Relaxed structures: Cs2U2O7

One point defect at a time was put into Cs2U2O7: O vacancy (4-fold site); U vacancy; O interstitial. The perfect cell has 33 atoms. In each cell the atoms and the lattice relaxed.

A neutral O interstitial in Cs2U2O7 (C2/m), 33-atom cell, relaxed in PBEsol:
34
Lattice="-4.7421 0.8402 7.0169 4.0285 -3.2924 6.9797 5.0911 8.2325 -0.036" pbc="T T T"
O 4.546 8.019 1.571
O 2.227 5.121 1.722
U -0.604 -0.177 3.455
O 1.454 0.453 3.51
O 0.242 4.511 3.549
O 4.486 5.811 3.475
O 2.233 7.412 3.497
U 3.516 1.044 3.562
O 3.527 3.286 3.574
U 2.289 5.155 3.582
O -0.565 -0.142 5.309
O 5.845 3.975 5.278
O 3.485 1.002 5.421
O 2.257 5.167 5.442
O -3.246 1.283 5.572
Cs 1.758 -1.625 6.513
Cs 0.546 2.421 6.487
Cs -0.675 6.451 6.548
Cs 3.949 3.417 7.475
Cs 5.122 -0.713 7.56
Cs 2.709 7.497 7.558
O 2.253 0.738 8.579
O 0.97 4.762 8.586
O 5.081 5.965 8.607
O -1.274 1.904 8.721
O 2.212 -1.583 10.354
U 2.198 0.655 10.435
U 0.987 4.778 10.442
O 3.068 5.398 10.375
O -0.038 -0.04 10.484
O 0.974 2.532 10.5
U 5.116 5.994 10.498
O 2.225 0.643 12.29
O 4.506 5.813 12.563
